Relaxed structures: VAu

Films of VAu with (010) faces were cut to different thicknesses. Each has the bulk's composition, and bare surfaces. Indices refer to the conventional cell of the ordered crystal (P21/m). On the cubic axes of the simpler crystal in which V and Au aren't told apart, (010) is of the type {110}. The in-plane lattice was held at the bulk's, and all atoms relaxed.

VAu (P21/m), relaxed in PBEsol (GPAW):
{"group": "P2_1/m", "cell": {"a": 2.75, "b": 2.757, "c": 8.089, "beta": 92.74}, "sites": [["Au", "2e", 0.2703, 0.25, 0.6432], ["V", "2e", 0.1914, 0.25, 0.1125]]}

VAu (P21/m), relaxed in PBEsol+D3(BJ)-ATM (our DFT code):
{"group": "P2_1/m", "cell": {"a": 2.708, "b": 2.719, "c": 8.014, "beta": 92.72}, "sites": [["Au", "2e", 0.2697, 0.25, 0.6424], ["V", "2e", 0.193, 0.25, 0.1131]]}

VAu (P21/m), relaxed in r2SCAN+SOC (our DFT code):
{"group": "P2_1/m", "cell": {"a": 2.74, "b": 2.759, "c": 8.163, "beta": 93.11}, "sites": [["Au", "2e", 0.2689, 0.25, 0.6439], ["V", "2e", 0.1914, 0.25, 0.1127]]}

VAu (P21/m), relaxed in WC (SIESTA):
{"group": "P2_1/m", "cell": {"a": 2.764, "b": 2.769, "c": 8.025, "beta": 92.77}, "sites": [["Au", "2e", 0.2709, 0.25, 0.6422], ["V", "2e", 0.1897, 0.25, 0.1117]]}

The (010) surface of VAu (P21/m), 4.1 Å film, relaxed in r2SCAN (our DFT code):
6
Lattice="8.1589 -0.0258 0 -0.1427 2.7468 0 0 0 15.7426" pbc="T T F"
Au 2.675 2.221 6.414
V 7.276 1.986 6.815
Au 5.184 0.489 7.871
V 0.879 0.733 7.871
V 7.276 1.986 8.928
Au 2.675 2.221 9.329

The (010) surface of VAu (P21/m), 4.1 Å film, relaxed in PBEsol (GPAW):
6
Lattice="8.0883 0.002 0 -0.1321 2.7465 0 0 0 15.7426" pbc="T T F"
Au 2.68 2.184 6.429
V 7.209 2.033 6.806
Au 5.116 0.566 7.871
V 0.88 0.726 7.871
V 7.209 2.033 8.937
Au 2.68 2.184 9.313

The (010) surface of VAu (P21/m), 4.1 Å film, relaxed in PBEsol+D3(BJ)-ATM (our DFT code):
6
Lattice="8.0127 0.0043 0 -0.1301 2.7049 0 0 0 15.7426" pbc="T T F"
Au 2.669 2.147 6.434
V 7.134 2.007 6.815
Au 5.055 0.562 7.871
V 0.875 0.716 7.871
V 7.134 2.007 8.928
Au 2.669 2.147 9.309

The (010) surface of VAu (P21/m), 4.1 Å film, relaxed in r2SCAN+SOC (our DFT code):
6
Lattice="8.1647 -0.0221 0 -0.1416 2.736 0 0 0 15.7426" pbc="T T F"
Au 2.684 2.217 6.43
V 7.275 1.98 6.816
Au 5.186 0.485 7.871
V 0.883 0.731 7.871
V 7.275 1.98 8.927
Au 2.684 2.217 9.313

The (010) surface of VAu (P21/m), 4.1 Å film, relaxed in WC (SIESTA):
6
Lattice="8.0292 -0.0063 0 -0.1338 2.7607 0 0 0 15.7426" pbc="T T F"
Au 2.654 2.159 6.416
V 7.165 2.048 6.808
Au 5.051 0.605 7.871
V 0.885 0.729 7.871
V 7.165 2.048 8.934
Au 2.654 2.159 9.326

The (010) surface of VAu (P21/m), 5.5 Å film, relaxed in r2SCAN (our DFT code):
8
Lattice="8.1589 -0.0258 0 -0.1427 2.7468 0 0 0 17.1139" pbc="T T F"
V 8.033 2.301 6.726
Au 2.926 2.112 6.832
Au 5.617 0.723 6.865
V 1.1 0.641 8.227
V 6.917 2.08 8.887
Au 2.399 1.998 10.249
Au 5.09 0.609 10.282
V -0.017 0.42 10.388

The (010) surface of VAu (P21/m), 5.5 Å film, relaxed in PBEsol (GPAW):
8
Lattice="8.0883 0.002 0 -0.1321 2.7465 0 0 0 17.1139" pbc="T T F"
V 7.905 2.232 6.722
Au 5.534 0.717 6.916
Au 2.906 2.097 6.855
V 1.09 0.661 8.228
V 6.866 2.087 8.886
Au 2.422 2.032 10.198
Au 5.051 0.652 10.259
V 0.051 0.517 10.392

The (010) surface of VAu (P21/m), 5.5 Å film, relaxed in PBEsol+D3(BJ)-ATM (our DFT code):
8
Lattice="8.0127 0.0043 0 -0.1301 2.7049 0 0 0 17.1139" pbc="T T F"
V -0.11 2.276 6.721
Au 5.514 0.746 6.905
Au 2.927 2.062 6.898
V 1.088 0.624 8.224
V 6.794 2.085 8.889
Au 4.956 0.647 10.216
Au 2.368 1.963 10.209
V -0.02 0.428 10.393

The (010) surface of VAu (P21/m), 5.5 Å film, relaxed in r2SCAN+SOC (our DFT code):
8
Lattice="8.1647 -0.0221 0 -0.1416 2.736 0 0 0 17.1139" pbc="T T F"
V 7.954 2.263 6.732
Au 2.916 2.106 6.835
Au 5.574 0.714 6.913
V 1.095 0.654 8.217
V 6.928 2.06 8.897
Au 2.449 2 10.2
Au 5.107 0.608 10.279
V 0.069 0.451 10.382

The (010) surface of VAu (P21/m), 5.5 Å film, relaxed in WC (SIESTA):
8
Lattice="8.0292 -0.0063 0 -0.1338 2.7607 0 0 0 17.1139" pbc="T T F"
V -0.038 2.31 6.718
Au 5.567 0.739 6.832
Au 2.928 2.092 6.95
V 1.097 0.651 8.29
V 6.798 2.103 8.824
Au 4.967 0.662 10.164
Au 2.329 2.015 10.282
V 7.933 0.445 10.396

The (010) surface of VAu (P21/m), 6.9 Å film, relaxed in r2SCAN (our DFT code):
10
Lattice="8.1589 -0.0258 0 -0.1427 2.7468 0 0 0 18.4852" pbc="T T F"
Au 1.371 1.394 5.403
V 7.66 2.489 6.868
Au 5.476 0.836 7.714
V 1.214 0.663 7.968
V 7.318 2.143 9.243
Au 3.237 2.172 9.243
V 1.214 0.663 10.518
Au 5.476 0.836 10.771
V 7.66 2.489 11.618
Au 1.371 1.394 13.082

The (010) surface of VAu (P21/m), 6.9 Å film, relaxed in PBEsol (GPAW):
10
Lattice="8.0883 0.002 0 -0.1321 2.7465 0 0 0 18.4852" pbc="T T F"
Au 1.723 1.84 5.731
V 7.497 2.377 6.881
Au 5.328 0.749 7.707
V 1.134 0.579 7.974
Au 3.154 2.075 9.243
V 7.168 2.058 9.243
V 1.134 0.579 10.512
Au 5.328 0.749 10.778
V 7.497 2.377 11.605
Au 1.723 1.84 12.754

The (010) surface of VAu (P21/m), 6.9 Å film, relaxed in r2SCAN+SOC (our DFT code):
10
Lattice="8.1647 -0.0221 0 -0.1416 2.736 0 0 0 18.4852" pbc="T T F"
Au 1.379 1.438 5.449
V 7.641 2.485 6.876
Au 5.471 0.827 7.727
V 1.237 0.641 7.968
Au 3.247 2.145 9.243
V 7.33 2.113 9.243
V 1.237 0.641 10.518
Au 5.471 0.827 10.758
V 7.641 2.485 11.609
Au 1.379 1.438 13.037

The (010) surface of VAu (P21/m), 8.2 Å film, relaxed in r2SCAN (our DFT code):
12
Lattice="8.1589 -0.0258 0 -0.1427 2.7468 0 0 0 19.8566" pbc="T T F"
Au 0.955 1.04 5.4
V 7.313 2.216 6.92
Au 5.228 0.67 7.8
V 0.84 0.445 8.059
Au 2.934 2.029 8.953
V 7.008 2.02 9.371
V 1.008 0.701 10.486
Au 5.082 0.692 10.903
V 7.176 2.276 11.798
Au 2.788 2.051 12.056
V 0.703 0.505 12.936
Au 7.061 1.681 14.456

The (010) surface of VAu (P21/m), 8.2 Å film, relaxed in PBEsol (GPAW):
12
Lattice="8.0883 0.002 0 -0.1321 2.7465 0 0 0 19.8566" pbc="T T F"
Au 0.981 1.028 5.423
V 7.258 2.222 6.921
Au 5.192 0.682 7.81
V 0.864 0.454 8.063
Au 2.933 2.039 9.001
V 6.971 2.012 9.374
V 0.985 0.736 10.483
Au 5.024 0.709 10.856
V 7.092 2.295 11.793
Au 2.765 2.067 12.047
V 0.699 0.527 12.936
Au 6.975 1.72 14.434

The (010) surface of VAu (P21/m), 8.2 Å film, relaxed in PBEsol+D3(BJ)-ATM (our DFT code):
12
Lattice="8.0127 0.0043 0 -0.1301 2.7049 0 0 0 19.8566" pbc="T T F"
Au 1.342 1.214 5.714
V 7.247 2.178 6.914
Au 5.155 0.65 7.753
V 0.857 0.348 8.13
Au 2.954 1.978 9.014
V 6.871 1.951 9.363
V 1.011 0.758 10.493
Au 4.929 0.731 10.843
V 7.025 2.361 11.726
Au 2.728 2.059 12.103
V 0.636 0.531 12.943
Au 6.54 1.495 14.143

The (010) surface of VAu (P21/m), 8.2 Å film, relaxed in r2SCAN+SOC (our DFT code):
12
Lattice="8.1647 -0.0221 0 -0.1416 2.736 0 0 0 19.8566" pbc="T T F"
Au 0.911 1.06 5.4
V 7.286 2.223 6.929
Au 5.217 0.679 7.831
V 0.841 0.458 8.039
Au 2.922 2.03 8.948
V 7.014 2.012 9.377
V 1.009 0.702 10.48
Au 5.101 0.684 10.908
V 7.182 2.256 11.818
Au 2.807 2.035 12.026
V 0.737 0.49 12.928
Au 7.112 1.654 14.457
